Computed properties of Ag4I3Br (Pm-3m)

This crystal was built from AgBr (Fm-3m) by replacing 75% of the Br by I in an ordered pattern.

Method
Structure relaxed by PBEsol in the program VASP. Also run on that structure: the hybrid PBE0@PBE (GPAW). Relaxed separately: the machine-learned potential SevenNet-0.

Computing times, on virtual CPUs of a shared server
Method | k-points | One run
PBEsol (VASP) | 5×5×5 | not given
PBE0@PBE (GPAW) | 3×3×3 | 96 s on 2 CPUs
SevenNet-0 | n/a | under 1 s on 1 CPU
One run is the wall time to compute the 8-atom cell from scratch, at fixed geometry with those k-points, plus any analysis of its bands, orbitals and charges, which differs between methods.

The PBE0@PBE k-mesh misses a band edge, which was reached by a step of 0.51 eV along the PBEsol bands. Spin-orbit coupling is left out of the properties listed below, though the crystal holds I. The formation energy's elemental references include the Br2 molecule and the I2 molecule.

Properties
Property | PBEsol | PBE0@PBE | SevenNet-0
Band gap (eV) | 0.06 | 1.90 | n/a
Formation energy (eV/atom) | −0.318 | n/a | −0.329
Volume per atom (Å³) | 25.86 | n/a | 28.23
Bulk modulus (GPa) | 48 | n/a | 38
Shear modulus (GPa) | 13 | n/a | 10
Debye temperature from elasticity (K) | 156 | n/a | 137

Local-orbital vdW-DF2 in the program SIESTA disagrees on the formation energy, giving −0.572 eV/atom.

Stability
At 0 K, PBEsol finds no imaginary vibration at the zone centre, though SevenNet-0 finds it unstable, with imaginary vibration at the zone centre (down to 36i cm⁻¹). Its PBEsol energy of mixing from AgBr and AgI in the Fm-3m structure is +4 meV/atom.

Structure
The crystal is cubic, Pm-3m (No. 221), with a = 5.915 Å. Its sites are I 3c (0, 1/2, 1/2); Br 1a (0, 0, 0); Ag 3d (0, 0, 1/2), 1b (1/2, 1/2, 1/2).